Relaxed structures: CuVO3

In CuVO3, one Cu atom in 8 was replaced by Ti, Ru or Ir. All runs used one cell of 40 atoms, in which the atoms and the lattice relaxed.

CuVO3 (R-3), relaxed in r2SCAN+D3(BJ)-ATM:
{"group": "R-3", "cell": {"a": 4.918, "c": 14.0}, "sites": [["Cu", "6c", 0, 0, 0.1417], ["O", "18f", 0.0081, 0.3699, 0.9235], ["V", "6c", 0, 0, 0.3551]]}

Ti substituting for Cu in CuVO3 (R-3), 1 in 8, spin-polarized, relaxed in r2SCAN:
{"group": "R3", "cell": {"a": 9.919, "c": 13.933}, "sites": [["Cu", "3a", 0, 0, 0.1405], ["Cu", "9b", 0.0009, 0.5002, 0.8598], ["Cu", "9b", 0.0016, 0.4969, 0.1402], ["O", "9b", 0.0023, 0.818, 0.0783], ["O", "9b", 0.0071, 0.32, 0.0722], ["O", "9b", 0.0163, 0.1694, 0.591], ["O", "9b", 0.0184, 0.8601, 0.7493], ["O", "9b", 0.0189, 0.6775, 0.5927], ["O", "9b", 0.1614, 0.0132, 0.2549], ["O", "9b", 0.166, 0.4958, 0.5857], ["O", "9b", 0.1678, 0.1559, 0.4084], ["Ti", "3a", 0, 0, 0.8568], ["V", "3a", 0, 0, 0.3509], ["V", "3a", 0, 0, 0.6435], ["V", "9b", 0.1642, 0.8228, 0.9828], ["V", "9b", 0.1666, 0.8305, 0.6874]]}

Ti substituting for Cu in CuVO3 (R-3), 1 in 8, spin-polarized, relaxed in PBEsol:
{"group": "R3", "cell": {"a": 9.836, "c": 13.948}, "sites": [["Cu", "3a", 0, 0, 0.1391], ["Cu", "9b", 0.0002, 0.4985, 0.141], ["Cu", "9b", 0.167, 0.3355, 0.1913], ["O", "9b", 0.0029, 0.8192, 0.0777], ["O", "9b", 0.0071, 0.3223, 0.0731], ["O", "9b", 0.0166, 0.6751, 0.5925], ["O", "9b", 0.0172, 0.1711, 0.5912], ["O", "9b", 0.0189, 0.8594, 0.7499], ["O", "9b", 0.1621, 0.0111, 0.2536], ["O", "9b", 0.1644, 0.4961, 0.5881], ["O", "9b", 0.17, 0.1559, 0.4096], ["Ti", "3a", 0, 0, 0.8552], ["V", "3a", 0, 0, 0.3484], ["V", "3a", 0, 0, 0.6447], ["V", "9b", 0.1667, 0.8227, 0.9832], ["V", "9b", 0.168, 0.8312, 0.6865]]}

Ti substituting for Cu in CuVO3 (R-3), 1 in 8, spin-polarized, relaxed in r2SCAN+D3(BJ)-ATM:
{"group": "R3", "cell": {"a": 9.899, "c": 13.883}, "sites": [["Cu", "3a", 0, 0, 0.1406], ["Cu", "9b", 0.0006, 0.5002, 0.8595], ["Cu", "9b", 0.0016, 0.497, 0.1405], ["O", "9b", 0.0025, 0.8183, 0.0786], ["O", "9b", 0.007, 0.3202, 0.0723], ["O", "9b", 0.0163, 0.1697, 0.5907], ["O", "9b", 0.0181, 0.8598, 0.7494], ["O", "9b", 0.0191, 0.6777, 0.5925], ["O", "9b", 0.1613, 0.0127, 0.2546], ["O", "9b", 0.1658, 0.4955, 0.5858], ["O", "9b", 0.168, 0.156, 0.4088], ["Ti", "3a", 0, 0, 0.8568], ["V", "3a", 0, 0, 0.3507], ["V", "3a", 0, 0, 0.6434], ["V", "9b", 0.1645, 0.8228, 0.9829], ["V", "9b", 0.1665, 0.8304, 0.6873]]}

Ti substituting for Cu in CuVO3 (R-3), 1 in 8, spin-polarized, relaxed in HSE06 (doubtful: the cells may be in different spin or electronic states, so their differences needn't come from the stated change):
{"group": "R3", "cell": {"a": 10.011, "c": 13.85}, "sites": [["Cu", "3a", 0, 0, 0.1257], ["Cu", "9b", 0.0035, 0.501, 0.8696], ["Cu", "9b", 0.168, 0.3368, 0.4778], ["O", "9b", 0.001, 0.3413, 0.7379], ["O", "9b", 0.0053, 0.8082, 0.0768], ["O", "9b", 0.0158, 0.8637, 0.7524], ["O", "9b", 0.0184, 0.1659, 0.593], ["O", "9b", 0.0317, 0.687, 0.5836], ["O", "9b", 0.159, 0.1531, 0.4037], ["O", "9b", 0.1653, 0.0006, 0.9252], ["O", "9b", 0.1656, 0.0263, 0.2536], ["Ti", "3a", 0, 0, 0.8537], ["V", "3a", 0, 0, 0.3523], ["V", "3a", 0, 0, 0.6447], ["V", "9b", 0.1686, 0.8278, 0.6869], ["V", "9b", 0.1699, 0.8279, 0.9805]]}

Ru substituting for Cu in CuVO3 (R-3), 1 in 8, spin-polarized, relaxed in r2SCAN:
{"group": "R3", "cell": {"a": 9.886, "c": 14.01}, "sites": [["Cu", "3a", 0, 0, 0.1407], ["Cu", "9b", 0.0047, 0.5012, 0.1405], ["Cu", "9b", 0.1666, 0.8327, 0.1924], ["O", "9b", 0.005, 0.3208, 0.0745], ["O", "9b", 0.0052, 0.8191, 0.0791], ["O", "9b", 0.0134, 0.8531, 0.7472], ["O", "9b", 0.0179, 0.6719, 0.5924], ["O", "9b", 0.0194, 0.1715, 0.5893], ["O", "9b", 0.1603, 0.4927, 0.5916], ["O", "9b", 0.1629, 0.014, 0.2559], ["O", "9b", 0.1703, 0.1521, 0.4091], ["Ru", "3a", 0, 0, 0.845], ["V", "3a", 0, 0, 0.3527], ["V", "3a", 0, 0, 0.6428], ["V", "9b", 0.1674, 0.8314, 0.98], ["V", "9b", 0.1675, 0.8297, 0.6875]]}

Ru substituting for Cu in CuVO3 (R-3), 1 in 8, spin-polarized, relaxed in PBEsol:
{"group": "R3", "cell": {"a": 9.828, "c": 13.958}, "sites": [["Cu", "3a", 0, 0, 0.1419], ["Cu", "9b", 0.0078, 0.5027, 0.1411], ["Cu", "9b", 0.1667, 0.8325, 0.1925], ["O", "9b", 0.0036, 0.3205, 0.0744], ["O", "9b", 0.0059, 0.8213, 0.0785], ["O", "9b", 0.0138, 0.8499, 0.7484], ["O", "9b", 0.017, 0.6722, 0.5928], ["O", "9b", 0.0191, 0.1716, 0.5896], ["O", "9b", 0.1626, 0.4946, 0.5897], ["O", "9b", 0.1631, 0.0129, 0.2557], ["O", "9b", 0.1712, 0.1518, 0.4095], ["Ru", "3a", 0, 0, 0.8428], ["V", "3a", 0, 0, 0.3526], ["V", "3a", 0, 0, 0.646], ["V", "9b", 0.166, 0.3343, 0.9802], ["V", "9b", 0.1663, 0.8291, 0.6864]]}

Ru substituting for Cu in CuVO3 (R-3), 1 in 8, spin-polarized, relaxed in r2SCAN+D3(BJ)-ATM:
{"group": "R3", "cell": {"a": 9.867, "c": 13.954}, "sites": [["Cu", "3a", 0, 0, 0.1408], ["Cu", "9b", 0.0048, 0.5015, 0.1409], ["Cu", "9b", 0.1667, 0.8328, 0.1923], ["O", "9b", 0.005, 0.321, 0.0748], ["O", "9b", 0.0054, 0.8196, 0.0792], ["O", "9b", 0.0129, 0.8524, 0.7472], ["O", "9b", 0.0178, 0.6718, 0.5922], ["O", "9b", 0.0195, 0.1717, 0.5891], ["O", "9b", 0.1604, 0.4926, 0.5913], ["O", "9b", 0.1626, 0.0134, 0.2558], ["O", "9b", 0.1706, 0.1522, 0.4094], ["Ru", "3a", 0, 0, 0.8449], ["V", "3a", 0, 0, 0.3527], ["V", "3a", 0, 0, 0.6432], ["V", "9b", 0.1674, 0.8297, 0.6873], ["V", "9b", 0.1675, 0.8315, 0.9801]]}

Ir substituting for Cu in CuVO3 (R-3), 1 in 8, spin-polarized, relaxed in r2SCAN:
{"group": "R3", "cell": {"a": 9.909, "c": 13.996}, "sites": [["Cu", "3a", 0, 0, 0.1391], ["Cu", "9b", 0.0079, 0.5028, 0.1398], ["Cu", "9b", 0.167, 0.8329, 0.1928], ["Ir", "3a", 0, 0, 0.8452], ["O", "9b", 0.0048, 0.8178, 0.0799], ["O", "9b", 0.0068, 0.3218, 0.0749], ["O", "9b", 0.0081, 0.8533, 0.7471], ["O", "9b", 0.0146, 0.6687, 0.5933], ["O", "9b", 0.0225, 0.1732, 0.5883], ["O", "9b", 0.1617, 0.4936, 0.5932], ["O", "9b", 0.1625, 0.0133, 0.2555], ["O", "9b", 0.1701, 0.1502, 0.4088], ["V", "3a", 0, 0, 0.3518], ["V", "3a", 0, 0, 0.6406], ["V", "9b", 0.1677, 0.8278, 0.6869], ["V", "9b", 0.1683, 0.3383, 0.9806]]}

Ir substituting for Cu in CuVO3 (R-3), 1 in 8, spin-polarized, relaxed in PBEsol:
{"group": "R3", "cell": {"a": 9.837, "c": 13.992}, "sites": [["Cu", "3a", 0, 0, 0.1407], ["Cu", "9b", 0.0099, 0.5045, 0.1401], ["Cu", "9b", 0.1658, 0.832, 0.1928], ["Ir", "3a", 0, 0, 0.8441], ["O", "9b", 0.0037, 0.3212, 0.0751], ["O", "9b", 0.0048, 0.8194, 0.0798], ["O", "9b", 0.0096, 0.8517, 0.7467], ["O", "9b", 0.0159, 0.6709, 0.5938], ["O", "9b", 0.0208, 0.1733, 0.5882], ["O", "9b", 0.163, 0.0125, 0.2557], ["O", "9b", 0.1644, 0.4955, 0.5921], ["O", "9b", 0.1713, 0.1506, 0.4092], ["V", "3a", 0, 0, 0.3514], ["V", "3a", 0, 0, 0.6415], ["V", "9b", 0.1665, 0.3364, 0.9813], ["V", "9b", 0.1675, 0.8285, 0.6861]]}

Ir substituting for Cu in CuVO3 (R-3), 1 in 8, spin-polarized, relaxed in r2SCAN+D3(BJ)-ATM:
{"group": "R3", "cell": {"a": 9.89, "c": 13.944}, "sites": [["Cu", "3a", 0, 0, 0.1394], ["Cu", "9b", 0.0079, 0.503, 0.1402], ["Cu", "9b", 0.1669, 0.334, 0.1927], ["Ir", "3a", 0, 0, 0.8451], ["O", "9b", 0.0051, 0.8183, 0.0799], ["O", "9b", 0.0066, 0.3219, 0.0751], ["O", "9b", 0.0077, 0.8528, 0.747], ["O", "9b", 0.0147, 0.669, 0.5929], ["O", "9b", 0.0224, 0.1734, 0.5881], ["O", "9b", 0.1617, 0.4935, 0.5929], ["O", "9b", 0.1623, 0.013, 0.2554], ["O", "9b", 0.1703, 0.1505, 0.4091], ["V", "3a", 0, 0, 0.3518], ["V", "3a", 0, 0, 0.6406], ["V", "9b", 0.1678, 0.8279, 0.6868], ["V", "9b", 0.1684, 0.3382, 0.9807]]}
